Relaxed structures: LiLa2O3H

In LiLa2O3H, every La atom was replaced by Sc, Y, Pr or Lu. Each began in the structure of LiLa2O3H, and the atoms and the lattice relaxed within its symmetry.

LiLa2O3H (Immm), relaxed in PBEsol (our DFT code):
{"group": "Immm", "cell": {"a": 3.535, "b": 3.739, "c": 12.782}, "sites": [["H", "2b", 0, 0.5, 0.5], ["La", "4i", 0, 0, 0.3636], ["Li", "2a", 0, 0, 0], ["O", "2d", 0, 0.5, 0], ["O", "4i", 0, 0, 0.1761]]}

LiSc2O3H (Immm), unstable to distortion according to a learned potential, relaxed in r2SCAN (our DFT code):
{"group": "Immm", "cell": {"a": 3.147, "b": 3.438, "c": 11.227}, "sites": [["H", "2b", 0, 0.5, 0.5], ["Li", "2a", 0, 0, 0], ["O", "2d", 0, 0.5, 0], ["O", "4i", 0, 0, 0.1803], ["Sc", "4i", 0, 0, 0.3635]]}

LiSc2O3H (Immm), unstable to distortion according to a learned potential, relaxed in HSE06 (our DFT code):
{"group": "Immm", "cell": {"a": 3.144, "b": 3.434, "c": 11.203}, "sites": [["H", "2b", 0, 0.5, 0.5], ["Li", "2a", 0, 0, 0], ["O", "2d", 0, 0.5, 0], ["O", "4i", 0, 0, 0.1806], ["Sc", "4i", 0, 0, 0.3634]]}

LiY2O3H (Immm), relaxed in r2SCAN (our DFT code):
{"group": "Immm", "cell": {"a": 3.342, "b": 3.573, "c": 12.114}, "sites": [["H", "2b", 0, 0.5, 0.5], ["Li", "2a", 0, 0, 0], ["O", "2d", 0, 0.5, 0], ["O", "4i", 0, 0, 0.1776], ["Y", "4i", 0, 0, 0.364]]}

LiY2O3H (Immm), relaxed in HSE06 (our DFT code):
{"group": "Immm", "cell": {"a": 3.334, "b": 3.566, "c": 12.081}, "sites": [["H", "2b", 0, 0.5, 0.5], ["Li", "2a", 0, 0, 0], ["O", "2d", 0, 0.5, 0], ["O", "4i", 0, 0, 0.1778], ["Y", "4i", 0, 0, 0.364]]}

LiPr2O3H (Immm), spin-polarized, relaxed in r2SCAN (our DFT code):
{"group": "Immm", "cell": {"a": 3.477, "b": 3.739, "c": 12.609}, "sites": [["H", "2b", 0, 0.5, 0.5], ["Li", "2a", 0, 0, 0], ["O", "2d", 0, 0.5, 0], ["O", "4i", 0, 0, 0.1785], ["Pr", "4i", 0, 0, 0.3624]]}

LiLu2O3H (Immm), relaxed in r2SCAN (our DFT code):
{"group": "Immm", "cell": {"a": 3.272, "b": 3.515, "c": 11.849}, "sites": [["H", "2b", 0, 0.5, 0.5], ["Li", "2a", 0, 0, 0], ["Lu", "4i", 0, 0, 0.3644], ["O", "2d", 0, 0.5, 0], ["O", "4i", 0, 0, 0.178]]}

LiLu2O3H (Immm), relaxed in HSE06 (our DFT code):
{"group": "Immm", "cell": {"a": 3.281, "b": 3.52, "c": 11.88}, "sites": [["H", "2b", 0, 0.5, 0.5], ["Li", "2a", 0, 0, 0], ["Lu", "4i", 0, 0, 0.3643], ["O", "2d", 0, 0.5, 0], ["O", "4i", 0, 0, 0.1781]]}

LiLu2O3H (Immm), relaxed in WC (SIESTA):
{"group": "Immm", "cell": {"a": 3.266, "b": 3.507, "c": 11.811}, "sites": [["H", "2b", 0, 0.5, 0.5], ["Li", "2a", 0, 0, 0], ["Lu", "4i", 0, 0, 0.3642], ["O", "2d", 0, 0.5, 0], ["O", "4i", 0, 0, 0.1776]]}

LiLu2O3H (Immm), held on the lattice of LiLa2O3H, relaxed in PBEsol (our DFT code):
{"group": "Immm", "cell": {"a": 3.535, "b": 3.739, "c": 12.782}, "sites": [["H", "2b", 0, 0.5, 0.5], ["Li", "2a", 0, 0, 0], ["Lu", "4i", 0, 0, 0.3621], ["O", "2d", 0, 0.5, 0], ["O", "4i", 0, 0, 0.1843]]}

LiLu2O3H (Immm), held on the lattice of LiLa2O3H, relaxed in r2SCAN (our DFT code):
{"group": "Immm", "cell": {"a": 3.569, "b": 3.77, "c": 12.906}, "sites": [["H", "2b", 0, 0.5, 0.5], ["Li", "2a", 0, 0, 0], ["Lu", "4i", 0, 0, 0.3616], ["O", "2d", 0, 0.5, 0], ["O", "4i", 0, 0, 0.1853]]}

LiLu2O3H (Immm), held on the lattice of LiLa2O3H, relaxed in HSE06 (our DFT code):
{"group": "Immm", "cell": {"a": 3.557, "b": 3.757, "c": 12.864}, "sites": [["H", "2b", 0, 0.5, 0.5], ["Li", "2a", 0, 0, 0], ["Lu", "4i", 0, 0, 0.3616], ["O", "2d", 0, 0.5, 0], ["O", "4i", 0, 0, 0.1848]]}
